Relaxed structures: Bi2Sb2S3Se3

Hydrostatic pressure was applied to Bi2Sb2S3Se3. The atoms and the lattice relaxed at each pressure.

Bi2Sb2S3Se3 (R3m), relaxed in optB88-vdW (SIESTA):
{"group": "R3m", "cell": {"a": 4.118, "c": 56.375}, "sites": [["Bi", "3a", 0, 0, 0.2975], ["Bi", "3a", 0, 0, 0.8001], ["S", "3a", 0, 0, 0.3922], ["S", "3a", 0, 0, 0.6048], ["S", "3a", 0, 0, 0.8946], ["Sb", "3a", 0, 0, 0.2033], ["Sb", "3a", 0, 0, 0.7007], ["Se", "3a", 0, 0, 0], ["Se", "3a", 0, 0, 0.1042], ["Se", "3a", 0, 0, 0.5025]]}

Bi2Sb2S3Se3 (R3m), at 1 GPa, relaxed in PBE+D3(BJ) (VASP):
{"group": "R3m", "cell": {"a": 3.996, "c": 54.757}, "sites": [["Bi", "3a", 0, 0, 0.2975], ["Bi", "3a", 0, 0, 0.7998], ["S", "3a", 0, 0, 0.3929], ["S", "3a", 0, 0, 0.6043], ["S", "3a", 0, 0, 0.8948], ["Sb", "3a", 0, 0, 0.2033], ["Sb", "3a", 0, 0, 0.7011], ["Se", "3a", 0, 0, 0.0006], ["Se", "3a", 0, 0, 0.103], ["Se", "3a", 0, 0, 0.5027]]}

Bi2Sb2S3Se3 (R3m), at 1 GPa, relaxed in optB88-vdW (SIESTA):
{"group": "R3m", "cell": {"a": 4.098, "c": 55.55}, "sites": [["Bi", "3a", 0, 0, 0.2002], ["Bi", "3a", 0, 0, 0.7028], ["S", "3a", 0, 0, 0.1047], ["S", "3a", 0, 0, 0.396], ["S", "3a", 0, 0, 0.6071], ["Sb", "3a", 0, 0, 0.2989], ["Sb", "3a", 0, 0, 0.7964], ["Se", "3a", 0, 0, 0.4974], ["Se", "3a", 0, 0, 0.8966], ["Se", "3a", 0, 0, 0]]}

Bi2Sb2S3Se3 (R3m), at 2 GPa, relaxed in PBE+D3(BJ) (VASP):
{"group": "R3m", "cell": {"a": 3.978, "c": 54.159}, "sites": [["Bi", "3a", 0, 0, 0.2004], ["Bi", "3a", 0, 0, 0.7027], ["S", "3a", 0, 0, 0.1046], ["S", "3a", 0, 0, 0.3963], ["S", "3a", 0, 0, 0.6066], ["Sb", "3a", 0, 0, 0.2987], ["Sb", "3a", 0, 0, 0.7964], ["Se", "3a", 0, 0, 0.4972], ["Se", "3a", 0, 0, 0.8976], ["Se", "3a", 0, 0, 0.9994]]}

Bi2Sb2S3Se3 (R3m), at 2 GPa, relaxed in optB88-vdW (SIESTA):
{"group": "R3m", "cell": {"a": 4.079, "c": 54.938}, "sites": [["Bi", "3a", 0, 0, 0.2004], ["Bi", "3a", 0, 0, 0.7031], ["S", "3a", 0, 0, 0.1041], ["S", "3a", 0, 0, 0.3966], ["S", "3a", 0, 0, 0.6066], ["Sb", "3a", 0, 0, 0.2988], ["Sb", "3a", 0, 0, 0.7961], ["Se", "3a", 0, 0, 0.4973], ["Se", "3a", 0, 0, 0.8971], ["Se", "3a", 0, 0, 0]]}

Bi2Sb2S3Se3 (R3m), at 3 GPa, relaxed in PBE+D3(BJ) (VASP):
{"group": "R3m", "cell": {"a": 3.96, "c": 53.698}, "sites": [["Bi", "3a", 0, 0, 0.297], ["Bi", "3a", 0, 0, 0.7994], ["S", "3a", 0, 0, 0.3938], ["S", "3a", 0, 0, 0.6032], ["S", "3a", 0, 0, 0.8959], ["Sb", "3a", 0, 0, 0.2038], ["Sb", "3a", 0, 0, 0.7015], ["Se", "3a", 0, 0, 0.0006], ["Se", "3a", 0, 0, 0.102], ["Se", "3a", 0, 0, 0.5029]]}

Bi2Sb2S3Se3 (R3m), at 3 GPa, relaxed in optB88-vdW (SIESTA):
{"group": "R3m", "cell": {"a": 4.061, "c": 54.442}, "sites": [["Bi", "3a", 0, 0, 0.2005], ["Bi", "3a", 0, 0, 0.7032], ["S", "3a", 0, 0, 0.1037], ["S", "3a", 0, 0, 0.397], ["S", "3a", 0, 0, 0.6062], ["Sb", "3a", 0, 0, 0.2986], ["Sb", "3a", 0, 0, 0.7959], ["Se", "3a", 0, 0, 0.4973], ["Se", "3a", 0, 0, 0.8975], ["Se", "3a", 0, 0, 0]]}

Bi2Sb2S3Se3 (R3m), at 4 GPa, relaxed in PBE+D3(BJ) (VASP):
{"group": "R3m", "cell": {"a": 3.942, "c": 53.317}, "sites": [["Bi", "3a", 0, 0, 0.2969], ["Bi", "3a", 0, 0, 0.7993], ["S", "3a", 0, 0, 0.3942], ["S", "3a", 0, 0, 0.6028], ["S", "3a", 0, 0, 0.8963], ["Sb", "3a", 0, 0, 0.204], ["Sb", "3a", 0, 0, 0.7016], ["Se", "3a", 0, 0, 0.0006], ["Se", "3a", 0, 0, 0.1015], ["Se", "3a", 0, 0, 0.5029]]}

Bi2Sb2S3Se3 (R3m), at 4 GPa, relaxed in r2SCAN+D3(BJ) (VASP):
{"group": "R3m", "cell": {"a": 3.947, "c": 54.256}, "sites": [["Bi", "3a", 0, 0, 0.2001], ["Bi", "3a", 0, 0, 0.7025], ["S", "3a", 0, 0, 0.1051], ["S", "3a", 0, 0, 0.3959], ["S", "3a", 0, 0, 0.6072], ["Sb", "3a", 0, 0, 0.2989], ["Sb", "3a", 0, 0, 0.7966], ["Se", "3a", 0, 0, 0.4972], ["Se", "3a", 0, 0, 0.8969], ["Se", "3a", 0, 0, 0.9996]]}

Bi2Sb2S3Se3 (R3m), at 4 GPa, relaxed in optB88-vdW (SIESTA):
{"group": "R3m", "cell": {"a": 4.043, "c": 54.042}, "sites": [["Bi", "3a", 0, 0, 0.2966], ["Bi", "3a", 0, 0, 0.7993], ["S", "3a", 0, 0, 0.3941], ["S", "3a", 0, 0, 0.6026], ["S", "3a", 0, 0, 0.8967], ["Sb", "3a", 0, 0, 0.2042], ["Sb", "3a", 0, 0, 0.7015], ["Se", "3a", 0, 0, 0.0001], ["Se", "3a", 0, 0, 0.102], ["Se", "3a", 0, 0, 0.5028]]}
